Computed properties of NbV7C8 (P3m1)

This crystal was built from MoSi7C8 (P3m1; itself made from SiC by substitution) by replacing Mo by Nb, then replacing Si by V.

How was it computed?
VASP relaxed the cell in r2SCAN, with PBE PAW potentials (C, V_sv, Nb_sv), a 520 eV cutoff, Gaussian smearing of 0.1 eV. A copy was also relaxed with PBEsol (VASP) and the machine-learned potential PET-OMat-S.

Computing times, on virtual CPUs of a shared Intel Xeon server
Method | k-points | One run
r2SCAN (VASP) | 12×12×2 | 5.5 min on 6 CPUs
PBEsol (VASP) | 12×12×2 | 2.9 min on 4 CPUs
PET-OMat-S | n/a | under 1 s on 1 CPU
One run is the wall time to compute the 16-atom cell from scratch, at fixed geometry with those k-points, plus any analysis of its bands, orbitals and charges, which differs between methods.

The cell's proportions changed by 46% as it relaxed. A machine-learned potential finds that this structure, once disturbed, distorts and gains at least 190 meV per atom. The formation energy's elemental references include diamond-cubic C. Optical values are for the mean permittivity over polarisations, from direct transitions, broadened by 0.1 eV or more, and lack excitons, local fields and phonons. They have a k-mesh of their own (16×16×4), which can leave them a few per cent off. Free electrons have Gaussian fillings of 0.2 eV here, and an assumed damping of 0.1 eV. In tests on known metals, the reflectance of orange or red light was typically 5 points off, but up to 30 in coloured ones such as copper and gold.

What does the calculation predict?
Formation energy (eV/atom): r2SCAN gives −0.075, PBEsol gives 0.013, PET-OMat-S gives 0.018
Volume per atom (Å³): r2SCAN gives 10.27, PBEsol gives 9.93, PET-OMat-S gives 10.36
Reflectance at 589 nm (%): r2SCAN gives 37.6, PBEsol gives 40.9
Refractive index at 589 nm: r2SCAN gives 2.80, PBEsol gives 3.06

It has no band gap in r2SCAN, and the states at the Fermi level are mainly V d.

What is known of its stability?
At 0 K, PET-OMat-S finds it unstable against strain.

Where are the atoms?
The crystal is trigonal (P3m1). Its primitive cell in extended XYZ format, in Å:
16
Lattice="3.4378 0 0 -1.7189 2.9772 0 0 0 16.0466" pbc="T T T"
C 1.719 0.992 5.803
C 0 0 3.725
C 0 0 13.909
C 0 1.985 9.863
C 1.719 0.992 16.016
C 0 1.985 1.903
C 1.719 0.992 11.798
C 0 0 7.916
V 1.719 0.992 13.787
V 1.719 0.992 9.566
V 0 1.985 15.786
V 0 0 5.668
V 1.719 0.992 3.702
V 0 1.985 7.683
V 0 0 1.696
Nb 0 0 11.619